Relaxed structures: TiSiO4

Films of TiSiO4 with (100) faces were cut to different thicknesses. Each has the bulk's composition, and bare surfaces. Indices refer to the conventional cell of the ordered crystal (Cmmm). The in-plane lattice was held at the bulk's, and all atoms relaxed.

The (100) surface of TiSiO4 (Cmmm), 6.3 Å film, relaxed in PBE (Quantum ESPRESSO):
12
Lattice="6.3629 0 0 0 2.8035 0 0 0 18.7894" pbc="T T F"
O 0 1.402 6.429
Ti 0 0 7.562
O 2.064 0 7.72
O 4.299 0 7.72
Si 3.181 1.402 8.08
O 0 1.402 9.053
O 3.181 1.402 9.736
Si 0 1.402 10.71
O 1.117 0 11.069
O 5.246 0 11.069
Ti 3.181 0 11.227
O 3.181 1.402 12.36

The (100) surface of TiSiO4 (Cmmm), 9.4 Å film, relaxed in PBE (Quantum ESPRESSO):
18
Lattice="6.3629 0 0 0 2.8035 0 0 0 21.9372" pbc="T T F"
O 0 1.402 6.582
Ti 0 0 7.728
O 2.075 0 7.662
O 4.288 0 7.662
Si 3.181 1.402 7.937
O 0 1.402 9.194
O 3.181 1.402 9.636
O 1.21 0 10.969
Ti 3.181 0 10.969
O 5.153 0 10.969
Si 0 1.402 10.969
O 3.181 1.402 12.301
O 0 1.402 12.743
Si 3.181 1.402 14
Ti 0 0 14.209
O 2.075 0 14.275
O 4.288 0 14.275
O 0 1.402 15.355
